Y2GaSn2Bi (Amm2)

The starting structure is that of YAlGe (Cmcm), with Al replaced by Sn and Ge replaced by equal parts of Ga and Bi in one ordered arrangement.

Method
The geometry is from PBE (VASP, 450 eV cutoff) under symmetry constraints. Values from the machine-learned potential PET-OMAD-S follow a separate relaxation.

Computing times, on virtual CPUs of a shared server
Method | k-points | One run
PBE (VASP) | 6×9×9 | 3.3 min on 2 CPUs
r2SCAN (VASP) | 6×9×9 | 3 min on 6 CPUs
PET-OMAD-S | n/a | under 1 s on 1 CPU
One run is the wall time to compute the 6-atom cell from scratch, at fixed geometry with those k-points, plus any analysis of its bands, orbitals and charges, which differs between methods.

A machine-learned potential finds that this structure, once disturbed, distorts and gains at least 63 meV per atom. The density of states is a broadened average over interpolated bands, and can be 20% or more from the value at the Fermi level itself. The k-mesh alone can make changes of about 3% in the density of states, so its trend here is hardly resolved.

Structure
The crystal is orthorhombic, Amm2 (No. 38), with a = 6.493 Å, b = 4.409 Å, c = 11.214 Å. Its sites are Ga 2a (0, 0, 0.3534); Y 2a (0, 0, 0.6659), 2b (1/2, 0, 0.3606); Sn 4c (0.225, 0, 0.9818); Bi 2b (1/2, 0, 0.6565).

Properties
Method | Formation energy (eV/atom) | Volume per atom (Å³) | Bulk modulus (GPa) | Density of states at E_F (states/eV per atom)
PBE | −0.501 | 26.75 | n/a | 0.40
PET-OMAD-S | −0.576 | 25.40 | 61 | n/a

It has no band gap in PBE.

Stability
At 0 K, PET-OMAD-S finds a vibration that is very soft or unstable.